Relaxed structures: Zr2TaRh

One point defect at a time was put into Zr2TaRh: Rh-on-Zr antisite; Zr-on-Ta antisite. The perfect cell has 32 atoms. Its lattice was held, and the atoms relaxed.

A neutral Rh-on-Zr antisite in Zr2TaRh (P4/mmm), 32-atom cell, relaxed in r2SCAN:
{"group": "I4mm", "cell": {"a": 9.324, "c": 13.944}, "sites": [["Rh", "2a", 0, 0, 0.9002], ["Rh", "8d", 0, 0.2508, 0.2503], ["Rh", "8d", 0, 0.2587, 0.7476], ["Ta", "8d", 0, 0.2434, 0.5002], ["Ta", "8d", 0, 0.2455, 0.997], ["Zr", "2a", 0, 0, 0.1324], ["Zr", "2a", 0, 0, 0.3636], ["Zr", "2a", 0, 0, 0.6517], ["Zr", "4b", 0, 0.5, 0.1292], ["Zr", "4b", 0, 0.5, 0.3674], ["Zr", "8c", 0.2481, 0.2481, 0.8649], ["Zr", "8c", 0.2489, 0.2489, 0.1297]]}

A neutral Rh-on-Zr antisite in Zr2TaRh (P4/mmm), 32-atom cell, relaxed in PBEsol:
{"group": "I4mm", "cell": {"a": 9.269, "c": 13.697}, "sites": [["Rh", "2a", 0, 0, 0.8973], ["Rh", "8d", 0, 0.2503, 0.2502], ["Rh", "8d", 0, 0.2573, 0.7482], ["Ta", "8d", 0, 0.2455, 0.9965], ["Ta", "8d", 0, 0.246, 0.5004], ["Zr", "2a", 0, 0, 0.1318], ["Zr", "2a", 0, 0, 0.3667], ["Zr", "2a", 0, 0, 0.6494], ["Zr", "4b", 0, 0.5, 0.1291], ["Zr", "4b", 0, 0.5, 0.3678], ["Zr", "8c", 0.2487, 0.2487, 0.8657], ["Zr", "8c", 0.2489, 0.2489, 0.1292]]}

A neutral Zr-on-Ta antisite in Zr2TaRh (P4/mmm), 32-atom cell, relaxed in r2SCAN:
{"group": "I4/mmm", "cell": {"a": 9.324, "c": 13.944}, "sites": [["Rh", "4d", 0, 0.5, 0.25], ["Rh", "4e", 0, 0, 0.251], ["Rh", "8f", 0.25, 0.25, 0.25], ["Ta", "2b", 0, 0, 0.5], ["Ta", "4c", 0, 0.5, 0], ["Ta", "8h", 0.2478, 0.2478, 0], ["Zr", "2a", 0, 0, 0], ["Zr", "16n", 0, 0.2491, 0.369], ["Zr", "16n", 0, 0.2529, 0.1357]]}

A neutral Zr-on-Ta antisite in Zr2TaRh (P4/mmm), 32-atom cell, relaxed in PBEsol:
{"group": "I4/mmm", "cell": {"a": 9.269, "c": 13.697}, "sites": [["Rh", "4d", 0, 0.5, 0.25], ["Rh", "4e", 0, 0, 0.2507], ["Rh", "8f", 0.25, 0.25, 0.25], ["Ta", "2b", 0, 0, 0.5], ["Ta", "4c", 0, 0.5, 0], ["Ta", "8h", 0.2486, 0.2486, 0], ["Zr", "2a", 0, 0, 0], ["Zr", "16n", 0, 0.2492, 0.3693], ["Zr", "16n", 0, 0.2527, 0.1347]]}
